Crystal record: Ta2WN3 (P-62c)

Ta2WN3 was derived from TaN (P-62m) by replacing 33.3% of the Ta by Nb in an ordered pattern, then replacing Nb by W.

r2SCAN: meta-GGA DFT (our DFT code), gave the structure
HSE06: hybrid DFT (our DFT code), relaxed for itself
PBEsol: plane-wave DFT (our DFT code), relaxed for itself
HSE03+SOC: hybrid DFT (our DFT code), relaxed for itself

Computing times, on virtual CPUs of a shared AMD EPYC server
Method | k-points | One run
r2SCAN (our DFT code) | 7×7×6 | 48 s on 1 CPU
PBEsol (our DFT code) | 7×7×6 | 22 s on 1 CPU
r2SCAN+SOC (our DFT code) | 7×7×6 | 2 min on 4 CPUs
OFR2 (VASP) | 7×7×6 | not given
HSE03+SOC (our DFT code) | 7×7×6 | 2.8 min on 16 CPUs
HSE06 (our DFT code) | 7×7×6 | 60 s on 6 CPUs
One run is the wall time to compute the 12-atom cell from scratch, at fixed geometry with those k-points, plus any analysis of its bands, orbitals and charges, which differs between methods.

HSE06 tends to make a metal's bands too wide and its moments too large, so a GGA is often nearer to measurement. HSE03+SOC tends to make a metal's bands too wide and its moments too large, so a GGA is often nearer to measurement. HSE03 is the screened hybrid HSE with about the range that was first printed for it, which is shorter than HSE06's. The density of states is a broadened average over interpolated bands, and can be 20% or more from the value at the Fermi level itself.

The crystal is hexagonal (P-62c). Its primitive cell in POSCAR format:
Ta2WN3
1.0
5.1788 0 0
-2.5894 4.485 0
0 0 5.7861
N Ta W
6 4 2
Direct
0.391 0 0
0.391 0 0.5
0.609 0.609 0
0.609 0.609 0.5
0 0.391 0
0 0.391 0.5
0 0 0
0 0 0.5
0.3333 0.6667 0.75
0.6667 0.3333 0.25
0.3333 0.6667 0.25
0.6667 0.3333 0.75

Property | r2SCAN | HSE06 | PBEsol | HSE03+SOC
Formation energy (eV/atom) | −0.895 | −0.812 | −0.920 | n/a
Volume per atom (Å³) | 11.20 | 11.08 | 11.05 | 11.10
Bulk modulus (GPa) | n/a | 342 | 334 | n/a
Density of states within 0.4 eV of E_F (states/eV per atom) | 0.35 | 0.29 | 0.38 | 0.30
Shear modulus (GPa) | n/a | 154 | 141 | n/a
Debye temperature from elasticity (K) | n/a | 483 | 463 | n/a
Highest phonon at Γ (cm⁻¹) | 684 | 694 | 677 | n/a

It has no band gap in r2SCAN, and the states at the Fermi level are mainly W d and Ta d. It has none in HSE03+SOC or HSE06 either.

At 0 K, r2SCAN finds no imaginary vibration at the zone centre.